Relaxed structures: MgMo4Ir5

Films of MgMo4Ir5 were cut with (110) or (101) faces. Each has the bulk's composition, and bare surfaces. Indices refer to the conventional cell of the ordered crystal (P4/mmm). On the tetragonal axes of the simpler crystal in which Mg and Mo aren't told apart, (110) is of the type {110} and (101) is of the type {501}. The in-plane lattice was held at the bulk's, and all atoms relaxed.

MgMo4Ir5 (P4/mmm), relaxed in r2SCAN+rVV10:
{"group": "P4/mmm", "cell": {"a": 2.779, "c": 18.991}, "sites": [["Ir", "1d", 0.5, 0.5, 0.5], ["Ir", "2h", 0.5, 0.5, 0.1008], ["Ir", "2h", 0.5, 0.5, 0.2988], ["Mg", "1a", 0, 0, 0], ["Mo", "2g", 0, 0, 0.1954], ["Mo", "2g", 0, 0, 0.3985]]}

The (110) surface of MgMo4Ir5 (P4/mmm), 7.8 Å film, relaxed in r2SCAN+rVV10:
40
Lattice="18.9922 0 0 0 3.9304 0 0 0 18.8755" pbc="T T F"
Mg 0 1.965 6.013
Ir 2.007 0 6.435
Ir 16.985 0 6.435
Ir 5.59 0 6.631
Ir 9.496 0 6.647
Ir 13.402 0 6.631
Mo 3.661 1.965 6.639
Mo 7.562 1.965 6.647
Mo 11.431 1.965 6.647
Mo 15.332 1.965 6.639
Mg 0 0 8.282
Mo 7.546 0 8.368
Mo 11.446 0 8.368
Ir 1.821 1.965 8.441
Ir 17.171 1.965 8.441
Mo 3.665 0 8.461
Mo 15.327 0 8.461
Ir 5.617 1.965 8.473
Ir 9.496 1.965 8.471
Ir 13.375 1.965 8.473
Ir 1.821 0 10.435
Ir 5.617 0 10.402
Ir 9.496 0 10.404
Ir 13.375 0 10.402
Ir 17.171 0 10.435
Mo 3.665 1.965 10.414
Mo 15.327 1.965 10.414
Mo 7.546 1.965 10.508
Mo 11.446 1.965 10.508
Mg 0 1.965 10.594
Mo 3.661 0 12.237
Mo 7.562 0 12.229
Mo 11.431 0 12.229
Mo 15.332 0 12.237
Ir 5.59 1.965 12.245
Ir 9.496 1.965 12.229
Ir 13.402 1.965 12.245
Ir 2.007 1.965 12.441
Ir 16.985 1.965 12.441
Mg 0 0 12.863

The (101) surface of MgMo4Ir5 (P4/mmm), 11.0 Å film, relaxed in r2SCAN:
40
Lattice="19.2505 0 0 0 2.7865 0 0 0 23.4099" pbc="T T F"
Ir 1.837 1.393 6.535
Mo 11.257 0 6.676
Mo 15.094 0 7.218
Ir 5.386 1.393 7.199
Mg 18.858 0 7.321
Ir 9.265 1.393 7.682
Ir 13.022 1.393 8.104
Mo 3.322 0 8.156
Ir 16.816 1.393 8.563
Mo 7.085 0 8.701
Mo 10.89 0 9.2
Ir 1.286 1.393 9.176
Mo 14.835 0 9.741
Ir 5.019 1.393 9.823
Mg 18.449 0 10.273
Ir 8.83 1.393 10.373
Mo 2.866 0 10.841
Ir 12.659 1.393 10.889
Mo 6.701 0 11.403
Ir 16.373 1.393 11.449
Mo 10.557 0 12.007
Ir 0.884 1.393 11.961
Ir 4.598 1.393 12.521
Mo 14.391 0 12.569
Ir 8.427 1.393 13.037
Mg 18.059 0 13.137
Ir 12.238 1.393 13.587
Mo 2.423 0 13.669
Mo 6.368 0 14.21
Ir 15.972 1.393 14.234
Mo 10.172 0 14.709
Ir 0.442 1.393 14.847
Mo 13.936 0 15.254
Ir 4.235 1.393 15.306
Ir 7.992 1.393 15.728
Mg 17.65 0 16.089
Mo 2.163 0 16.192
Ir 11.871 1.393 16.211
Mo 6 0 16.734
Ir 15.42 1.393 16.875

The (101) surface of MgMo4Ir5 (P4/mmm), 11.0 Å film, relaxed in PBEsol:
40
Lattice="19.245 0 0 0 2.77 0 0 0 23.4099" pbc="T T F"
Ir 1.827 1.385 6.581
Mo 11.256 0 6.7
Mo 15.056 0 7.229
Ir 5.393 1.385 7.219
Mg 18.826 0 7.346
Ir 9.272 1.385 7.701
Ir 13.004 1.385 8.133
Mo 3.344 0 8.164
Ir 16.758 1.385 8.583
Mo 7.094 0 8.704
Mo 10.878 0 9.227
Ir 1.315 1.385 9.198
Mo 14.804 0 9.767
Ir 5.029 1.385 9.829
Mg 18.439 0 10.275
Ir 8.819 1.385 10.377
Mo 2.888 0 10.859
Ir 12.641 1.385 10.896
Mo 6.706 0 11.411
Ir 16.346 1.385 11.452
Mo 10.546 0 11.999
Ir 0.906 1.385 11.958
Ir 4.611 1.385 12.514
Mo 14.364 0 12.551
Ir 8.434 1.385 13.033
Mg 18.058 0 13.135
Mo 2.449 0 13.643
Ir 12.224 1.385 13.581
Mo 6.375 0 14.183
Ir 15.938 1.385 14.212
Mo 10.159 0 14.706
Ir 0.494 1.385 14.827
Mo 13.909 0 15.246
Ir 4.249 1.385 15.277
Ir 7.981 1.385 15.709
Mg 17.672 0 16.063
Mo 2.197 0 16.181
Ir 11.859 1.385 16.191
Mo 5.997 0 16.71
Ir 15.425 1.385 16.829

The (101) surface of MgMo4Ir5 (P4/mmm), 11.0 Å film, relaxed in r2SCAN+rVV10:
40
Lattice="19.1944 0 0 0 2.7792 0 0 0 23.4099" pbc="T T F"
Ir 1.838 1.39 6.543
Mo 11.229 0 6.685
Mo 15.055 0 7.224
Ir 5.369 1.39 7.207
Mg 18.799 0 7.317
Ir 9.236 1.39 7.691
Ir 12.988 1.39 8.118
Mo 3.312 0 8.17
Ir 16.772 1.39 8.575
Mo 7.065 0 8.706
Mo 10.86 0 9.209
Ir 1.274 1.39 9.179
Mo 14.794 0 9.75
Ir 5.003 1.39 9.828
Mg 18.396 0 10.275
Ir 8.804 1.39 10.376
Mo 2.854 0 10.844
Ir 12.625 1.39 10.891
Mo 6.681 0 11.406
Ir 16.334 1.39 11.451
Mo 10.526 0 12.004
Ir 0.873 1.39 11.959
Ir 4.582 1.39 12.519
Mo 14.353 0 12.566
Ir 8.403 1.39 13.033
Mg 18.005 0 13.134
Ir 12.204 1.39 13.582
Mo 2.413 0 13.66
Mo 6.347 0 14.201
Ir 15.933 1.39 14.231
Mo 10.142 0 14.704
Ir 0.435 1.39 14.835
Mo 13.895 0 15.24
Ir 4.219 1.39 15.292
Ir 7.971 1.39 15.719
Mg 17.602 0 16.093
Mo 2.152 0 16.186
Ir 11.838 1.39 16.203
Mo 5.978 0 16.725
Ir 15.369 1.39 16.866
